Relaxed structures: Ba2RhPdSn4

Biaxial strain was applied to Ba2RhPdSn4 in the (100) plane. Positive strain is tensile. Indices refer to the conventional cell of the ordered crystal (Amm2). The atoms and the rest of the lattice relaxed, so that the only stress is the imposed one.

Ba2RhPdSn4 (Amm2), relaxed in PBEsol (GPAW):
{"group": "Amm2", "cell": {"a": 7.664, "b": 4.39, "c": 12.519}, "sites": [["Ba", "2a", 0, 0, 0.0018], ["Ba", "2b", 0.5, 0, 0.1087], ["Pd", "2b", 0.5, 0, 0.8366], ["Rh", "2a", 0, 0, 0.2721], ["Sn", "4c", 0.1951, 0, 0.7194], ["Sn", "4c", 0.2992, 0, 0.3903]]}

Ba2RhPdSn4 (Amm2), -3% biaxial strain in the (100) plane, relaxed in r2SCAN (VASP):
{"group": "Amm2", "cell": {"a": 8.016, "b": 4.277, "c": 12.39}, "sites": [["Ba", "2a", 0, 0, 0.005], ["Ba", "2b", 0.5, 0, 0.1051], ["Pd", "2b", 0.5, 0, 0.8298], ["Rh", "2a", 0, 0, 0.2789], ["Sn", "4c", 0.1931, 0, 0.7212], ["Sn", "4c", 0.2997, 0, 0.3887]]}

Ba2RhPdSn4 (Amm2), -3% biaxial strain in the (100) plane, relaxed in PBEsol (GPAW):
{"group": "Amm2", "cell": {"a": 7.917, "b": 4.258, "c": 12.144}, "sites": [["Ba", "2a", 0, 0, 0.0032], ["Ba", "2b", 0.5, 0, 0.1066], ["Pd", "2b", 0.5, 0, 0.831], ["Rh", "2a", 0, 0, 0.2777], ["Sn", "4c", 0.1943, 0, 0.7184], ["Sn", "4c", 0.2998, 0, 0.3917]]}

Ba2RhPdSn4 (Amm2), -1.5% biaxial strain in the (100) plane, relaxed in r2SCAN (VASP):
{"group": "Amm2", "cell": {"a": 7.882, "b": 4.343, "c": 12.582}, "sites": [["Ba", "2a", 0, 0, 0.0042], ["Ba", "2b", 0.5, 0, 0.1062], ["Pd", "2b", 0.5, 0, 0.8327], ["Rh", "2a", 0, 0, 0.2761], ["Sn", "4c", 0.1933, 0, 0.7215], ["Sn", "4c", 0.2996, 0, 0.3882]]}

Ba2RhPdSn4 (Amm2), -1.5% biaxial strain in the (100) plane, relaxed in PBEsol (GPAW):
{"group": "Amm2", "cell": {"a": 7.79, "b": 4.324, "c": 12.332}, "sites": [["Ba", "2a", 0, 0, 0.0026], ["Ba", "2b", 0.5, 0, 0.1076], ["Pd", "2b", 0.5, 0, 0.8337], ["Rh", "2a", 0, 0, 0.275], ["Sn", "4c", 0.1946, 0, 0.7189], ["Sn", "4c", 0.2996, 0, 0.3909]]}

Ba2RhPdSn4 (Amm2), +1.5% biaxial strain in the (100) plane, relaxed in r2SCAN (VASP):
{"group": "Amm2", "cell": {"a": 7.635, "b": 4.476, "c": 12.965}, "sites": [["Ba", "2a", 0, 0, 0.0022], ["Ba", "2b", 0.5, 0, 0.1089], ["Pd", "2b", 0.5, 0, 0.8383], ["Rh", "2a", 0, 0, 0.2706], ["Sn", "4c", 0.1943, 0, 0.7221], ["Sn", "4c", 0.2989, 0, 0.3872]]}

Ba2RhPdSn4 (Amm2), +1.5% biaxial strain in the (100) plane, relaxed in PBEsol (GPAW):
{"group": "Amm2", "cell": {"a": 7.543, "b": 4.455, "c": 12.707}, "sites": [["Ba", "2a", 0, 0, 0.001], ["Ba", "2b", 0.5, 0, 0.1099], ["Pd", "2b", 0.5, 0, 0.8394], ["Rh", "2a", 0, 0, 0.2694], ["Sn", "4c", 0.1957, 0, 0.7199], ["Sn", "4c", 0.2986, 0, 0.3896]]}

Ba2RhPdSn4 (Amm2), +3% biaxial strain in the (100) plane, relaxed in r2SCAN (VASP):
{"group": "Amm2", "cell": {"a": 7.522, "b": 4.542, "c": 13.157}, "sites": [["Ba", "2a", 0, 0, 0.0009], ["Ba", "2b", 0.5, 0, 0.1105], ["Pd", "2b", 0.5, 0, 0.8411], ["Rh", "2a", 0, 0, 0.268], ["Sn", "4c", 0.1952, 0, 0.7224], ["Sn", "4c", 0.2982, 0, 0.3866]]}

Ba2RhPdSn4 (Amm2), +3% biaxial strain in the (100) plane, relaxed in PBEsol (GPAW):
{"group": "Amm2", "cell": {"a": 7.429, "b": 4.521, "c": 12.895}, "sites": [["Ba", "2a", 0, 0, 0.0001], ["Ba", "2b", 0.5, 0, 0.1112], ["Pd", "2b", 0.5, 0, 0.8424], ["Rh", "2a", 0, 0, 0.2667], ["Sn", "4c", 0.1969, 0, 0.7203], ["Sn", "4c", 0.2975, 0, 0.3888]]}

Ba2RhPdSn4 (Amm2), +3% biaxial strain in the (100) plane, other dimensions held, relaxed in r2SCAN (VASP):
{"group": "Amm2", "cell": {"a": 7.758, "b": 4.542, "c": 13.157}, "sites": [["Ba", "2a", 0, 0, 0.0007], ["Ba", "2b", 0.5, 0, 0.1106], ["Pd", "2b", 0.5, 0, 0.8375], ["Rh", "2a", 0, 0, 0.2715], ["Sn", "4c", 0.1925, 0, 0.7242], ["Sn", "4c", 0.2998, 0, 0.3849]]}

Ba2RhPdSn4 (Amm2), +3% biaxial strain in the (100) plane, other dimensions held, relaxed in PBEsol (GPAW):
{"group": "Amm2", "cell": {"a": 7.665, "b": 4.521, "c": 12.895}, "sites": [["Ba", "2a", 0, 0, 0], ["Ba", "2b", 0.5, 0, 0.1111], ["Pd", "2b", 0.5, 0, 0.8386], ["Rh", "2a", 0, 0, 0.2703], ["Sn", "4c", 0.194, 0, 0.7222], ["Sn", "4c", 0.2995, 0, 0.3871]]}
